Monoclinic K2AgF4 from first principles

K2AgF4 was modelled from Li2AgF4 (P2/c) by replacing Li by K, then relaxing it anew from a structure of space group P2/c.

The DFT code relaxed the cell in PBE, with the DFT code's soft PAW datasets, plane waves to 420 eV, Gaussian smearing of 0.1 eV. A copy was also relaxed with the machine-learned potential PET-MAD-S 1.6 and r2SCAN+D3(BJ).

Computing times, on virtual CPUs of a shared Intel Xeon (Granite Rapids) server
Method | k-points | One run
PBE | 5×8×3 | 2 min on 1 CPU
r2SCAN+D3(BJ) | 5×8×3 | 88 s on 1 CPU
PET-MAD-S 1.6 | n/a | under 1 s on 1 CPU
One run is the wall time to compute the 14-atom cell from scratch, at fixed geometry with those k-points, plus any analysis of its bands, orbitals and charges, which differs between methods.

An atom moved by 1.1 Å as the cell relaxed, so its bonds may not be those that it was built with. The cell relaxed into a higher symmetry, space group 12. The cell's proportions changed by 33% as it relaxed. A machine-learned potential finds that this structure, once disturbed, distorts and gains at least 25 meV per atom. The density of states is a broadened average over interpolated bands, and can be 20% or more from the value at the Fermi level itself. The orbitals' densities at the program's own Fermi level add up to more than the PBE density of states. Two such values in three are over 10% too low, and some by half.

data_K2AgF4
_symmetry_space_group_name_H-M 'C2/m'
_symmetry_Int_Tables_number 12
_cell_length_a 12.051
_cell_length_b 3.581
_cell_length_c 6.69
_cell_angle_alpha 90
_cell_angle_beta 119.96
_cell_angle_gamma 90
loop_
_atom_site_label
_atom_site_fract_x
_atom_site_fract_y
_atom_site_fract_z
K1 0.1576 0 0.6901
F1 0.5273 0 0.3302
F2 0.1552 0 0.098
Ag1 0 0.5 0

At 0 K, PBE finds it unstable, with imaginary vibration at the zone centre (down to 119i cm⁻¹).

Property | PBE | PET-MAD-S 1.6 | r2SCAN+D3(BJ)
Formation energy (eV/atom) | −2.041 | −2.252 | −2.256
Volume per atom (Å³) | 17.87 | 16.78 | 16.41
Density of states within 0.4 eV of E_F (states/eV per atom) | 0.41 | n/a | 0.40

It has no band gap in PBE, and the states at the Fermi level are mainly Ag d and F p.